Computed properties of SrMgZn2 (Amm2)

This crystal was built from BaMgZn2 (Amm2) by replacing Ba by Sr.

Method
Structure relaxed by r2SCAN in a DFT program. Relaxed separately: the hybrid HSE06.

Computing times, on virtual CPUs of a shared AMD EPYC server
Method | k-points | One run
r2SCAN | 8×9×9 | 77 s on 1 CPU
r2SCAN+SOC | 8×9×9 | 90 s on 2 CPUs
HSEsol | 7×7×7 | 98 s on 2 CPUs
HSE06 | 7×7×7 | 70 s on 4 CPUs
One run is the wall time to compute the 4-atom cell from scratch, at fixed geometry with those k-points, plus any analysis of its bands, orbitals and charges, which differs between methods.

The plasma energy is the unscreened one, from the bands' slopes on the Fermi surface, which was sampled on a fine grid of its own, and not on the k-mesh. It is not the plasmon's energy, which is shifted by transitions between bands. Among metals that have been measured, Drude fits to optical data mostly come within 10% of such values for simple and noble metals. They are up to about 40% lower for transition metals and their compounds, and lower still for strongly correlated ones. The mean over directions is a root mean square. The product ρλ of resistivity and mean free path follows from the Fermi surface alone, which was sampled on a fine grid of its own, and not on the k-mesh. It assumes one mean free path λ for all electrons, and gives neither ρ nor λ by itself. The smaller it is, the less resistivity a thin film's or wire's surfaces add. As a guide to real films it is rough: among metals that have been measured, fits to resistivity against thickness match it for some, and are larger for most, at times tenfold. The mean over directions is a harmonic one. HSE06 tends to make a metal's bands too wide and its moments too large, so a GGA is often nearer to measurement.

Structure
data_SrMgZn2
_symmetry_space_group_name_H-M 'Amm2'
_symmetry_Int_Tables_number 38
_cell_length_a 4.294
_cell_length_b 3.961
_cell_length_c 11.729
_cell_angle_alpha 90
_cell_angle_beta 90
_cell_angle_gamma 90
loop_
_atom_site_label
_atom_site_fract_x
_atom_site_fract_y
_atom_site_fract_z
Mg1 0.5 0 0.2946
Zn1 0 0 0.7311
Zn2 0.5 0 0.622
Sr1 0 0 0.005

Stability
At 0 K, PBEsol in a DFT program finds an imaginary vibration in a supercell of 384 atoms, which may only come from too few k-points, though HSE06 finds no imaginary vibration at the zone centre.

Properties
Formation energy (eV/atom): r2SCAN gives −0.126, HSE06 gives −0.097
Volume per atom (Å³): r2SCAN gives 24.94, HSE06 gives 25.50
Drude plasma energy (mean over directions), in eV: r2SCAN gives 5.12
Resistivity times mean free path, ρλ (mean over directions), in 10⁻¹⁶ Ω m²: r2SCAN gives 14.5

It has no band gap in r2SCAN. It has none in HSEsol or HSE06 either.